Relaxed structures: SrF2

Biaxial strain was applied to SrF2 in the (001) plane. Positive strain is tensile. The atoms and the rest of the lattice relaxed, so that the only stress is the imposed one.

SrF2 (Fm-3m), relaxed in LDA (SIESTA):
{"group": "Fm-3m", "cell": {"a": 5.686}, "sites": [["F", "8c", 0.25, 0.25, 0.25], ["Sr", "4a", 0, 0, 0]]}

SrF2 (Fm-3m), -0.8% biaxial strain in the (001) plane, relaxed in PBEsol (VASP):
{"group": "I4/mmm", "cell": {"a": 4.046, "c": 5.803}, "sites": [["F", "4d", 0, 0.5, 0.25], ["Sr", "2a", 0, 0, 0]]}

SrF2 (Fm-3m), -0.8% biaxial strain in the (001) plane, relaxed in PBE+D3(BJ) (Quantum ESPRESSO):
{"group": "I4/mmm", "cell": {"a": 4.074, "c": 5.843}, "sites": [["F", "4d", 0, 0.5, 0.25], ["Sr", "2a", 0, 0, 0]]}

SrF2 (Fm-3m), -0.8% biaxial strain in the (001) plane, relaxed in LDA (SIESTA):
{"group": "I4/mmm", "cell": {"a": 3.989, "c": 5.722}, "sites": [["F", "4d", 0, 0.5, 0.25], ["Sr", "2a", 0, 0, 0]]}

SrF2 (Fm-3m), -1.6% biaxial strain in the (001) plane, relaxed in PBEsol (VASP):
{"group": "I4/mmm", "cell": {"a": 4.013, "c": 5.839}, "sites": [["F", "4d", 0, 0.5, 0.25], ["Sr", "2a", 0, 0, 0]]}

SrF2 (Fm-3m), -1.6% biaxial strain in the (001) plane, relaxed in PBE+D3(BJ) (Quantum ESPRESSO):
{"group": "I4/mmm", "cell": {"a": 4.041, "c": 5.877}, "sites": [["F", "4d", 0, 0.5, 0.25], ["Sr", "2a", 0, 0, 0]]}

SrF2 (Fm-3m), -1.6% biaxial strain in the (001) plane, relaxed in LDA (SIESTA):
{"group": "I4/mmm", "cell": {"a": 3.956, "c": 5.764}, "sites": [["F", "4d", 0, 0.5, 0.25], ["Sr", "2a", 0, 0, 0]]}

SrF2 (Fm-3m), -2.4% biaxial strain in the (001) plane, relaxed in r2SCAN (GPAW):
{"group": "I4/mmm", "cell": {"a": 4.001, "c": 5.906}, "sites": [["F", "4d", 0, 0.5, 0.25], ["Sr", "2a", 0, 0, 0]]}

SrF2 (Fm-3m), -2.4% biaxial strain in the (001) plane, relaxed in LDA (SIESTA):
{"group": "I4/mmm", "cell": {"a": 3.924, "c": 5.805}, "sites": [["F", "4d", 0, 0.5, 0.25], ["Sr", "2a", 0, 0, 0]]}

SrF2 (Fm-3m), -2.4% biaxial strain in the (001) plane, other dimensions held, relaxed in PBEsol (VASP):
{"group": "I4/mmm", "cell": {"a": 3.98, "c": 5.768}, "sites": [["F", "4d", 0, 0.5, 0.25], ["Sr", "2a", 0, 0, 0]]}

SrF2 (Fm-3m), -2.4% biaxial strain in the (001) plane, other dimensions held, relaxed in PBE+D3(BJ) (Quantum ESPRESSO):
{"group": "I4/mmm", "cell": {"a": 4.009, "c": 5.808}, "sites": [["F", "4d", 0, 0.5, 0.25], ["Sr", "2a", 0, 0, 0]]}

SrF2 (Fm-3m), -2.4% biaxial strain in the (001) plane, other dimensions held, relaxed in LDA (SIESTA):
{"group": "I4/mmm", "cell": {"a": 3.924, "c": 5.686}, "sites": [["F", "4d", 0, 0.5, 0.25], ["Sr", "2a", 0, 0, 0]]}
